Relaxed structures: In2SbAs

One point defect at a time was put into In2SbAs: As vacancy; As interstitial. The perfect cell has 32 atoms. Its lattice was held, and the atoms relaxed.

A neutral As vacancy in In2SbAs (P-4m2), 32-atom cell, relaxed in PBE (VASP):
{"group": "C2", "cell": {"a": 18.141, "b": 12.841, "c": 12.815, "beta": 134.94}, "sites": [["As", "2a", 0, 0.7485, 0], ["As", "2b", 0, 0.2469, 0.5], ["As", "2b", 0, 0.7494, 0.5], ["As", "4c", 0.2403, 0.4929, 0.7453], ["As", "4c", 0.2471, 0.5048, 0.2449], ["In", "4c", 0.0973, 0.3693, 0.0179], ["In", "4c", 0.1133, 0.376, 0.4934], ["In", "4c", 0.1243, 0.881, 0.5149], ["In", "4c", 0.1263, 0.6267, 0.2468], ["In", "4c", 0.1276, 0.6309, 0.7502], ["In", "4c", 0.1287, 0.869, 0.0099], ["In", "4c", 0.1309, 0.1314, 0.7518], ["In", "4c", 0.1564, 0.0961, 0.2963], ["Sb", "4c", 0.0051, 0.9989, 0.7544], ["Sb", "4c", 0.0076, 0.5002, 0.7644], ["Sb", "4c", 0.2355, 0.2632, 0.0007], ["Sb", "4c", 0.249, 0.7596, 0.5003]]}

A neutral As interstitial in In2SbAs (P-4m2), 32-atom cell, spin-polarized, relaxed in PBE (VASP):
33
Lattice="9.0799 0 6.4075 0 9.0799 6.4075 0 -9.0799 6.4075" pbc="T T T"
Sb 0.123 0.081 3.107
Sb 0.014 -4.405 3.202
In 2.381 0.039 4.861
In 2.344 4.356 4.884
In 2.264 -4.215 4.953
In 6.899 0 5.023
As 1.217 -6.505 5.758
As 2.243 2.2 6.436
As 6.553 2.309 6.415
As 2.297 -2.079 6.508
As 2.353 6.511 6.458
In 0.043 6.855 7.849
In 4.602 -2.233 7.937
In 8.714 2.426 7.948
In 0 -2.128 7.965
In 0.082 2.338 8.012
In 4.398 2.3 7.989
Sb 4.585 -4.568 9.555
Sb 0.056 -4.438 9.629
Sb 4.686 0.013 9.652
Sb 4.556 4.542 9.724
Sb 0.125 0.08 9.765
In 6.819 -4.516 11.313
In 2.469 -0.408 11.332
In 6.996 -0.044 11.315
In 6.891 4.558 11.344
As 6.851 -2.274 12.844
As 7.045 2.253 12.772
As 6.848 6.804 12.844
As 2.618 1.173 13.523
In 4.909 2.219 14.325
In 4.608 -2.302 14.374
Sb 4.719 -0.029 16.079
